CaYAuAg (F-43m)

The starting structure is a calculated one from the Alexandria database (agm001317156).

Structure relaxed by r2SCAN in our DFT code. Relaxed separately: the hybrid HSE06 (our DFT code).

Computing times, on virtual CPUs of a shared AMD EPYC server
Method | k-points | One run
r2SCAN (our DFT code) | 9×9×9 | 42 s on 1 CPU
OFR2 (VASP) | 9×9×9 | not given
TPSS (VASP) | 9×9×9 | not given
HSE06 (our DFT code) | 7×7×7 | 43 s on 4 CPUs
One run is the wall time to compute the 4-atom cell from scratch, at fixed geometry with those k-points, plus any analysis of its bands, orbitals and charges, which differs between methods.

The plasma energy is the unscreened one, from the bands' slopes on the Fermi surface, which was sampled on a fine grid of its own, and not on the k-mesh. It is not the plasmon's energy, which is shifted by transitions between bands. Among metals that have been measured, Drude fits to optical data mostly come within 10% of such values for simple and noble metals. They are up to about 40% lower for transition metals and their compounds, and lower still for strongly correlated ones. Spin-orbit coupling can matter with Au: in tests on metals with 5d elements, it lowered the plasma energy by 5% typically and 17% at most. The resistivity is only the part that phonons cause in a perfect, ordered crystal, by the Boltzmann equation with harmonic phonons and no thermal expansion. In tests, half of 74 compounds measured 1.1 to 2 times r2SCAN's value, or 1.2 to 2.1 times PBEsol's, in part from their defects. A quarter measured more, carbides often several times as much, and a few about a third less than was computed. Spin-orbit coupling is left out, and can matter with Au: in tests with Ta, W, Re, Ir and Pt, leaving it out put the resistivity 4 to 36% low. HSE06 tends to make a metal's bands too wide and its moments too large, so a GGA is often nearer to measurement.

Property | r2SCAN | HSE06
Formation energy (eV/atom) | −0.593 | −0.542
Volume per atom (Å³) | 23.37 | 23.89
Resistivity from phonons at 300 K (mean over directions), in μΩ cm | 15.7 | n/a
Drude plasma energy (mean over directions), in eV | 5.63 | n/a

It has no band gap in r2SCAN. It has none in HSE06 either.

At 0 K, r2SCAN finds no imaginary vibration in a supercell of 32 atoms.

The crystal is cubic (F-43m). Its primitive cell in extended XYZ format, in Å:
4
Lattice="0 3.602 3.602 3.602 0 3.602 3.602 3.602 0" pbc="T T T"
Ca 0 0 0
Y 3.602 3.602 3.602
Ag 5.403 5.403 5.403
Au 1.801 1.801 1.801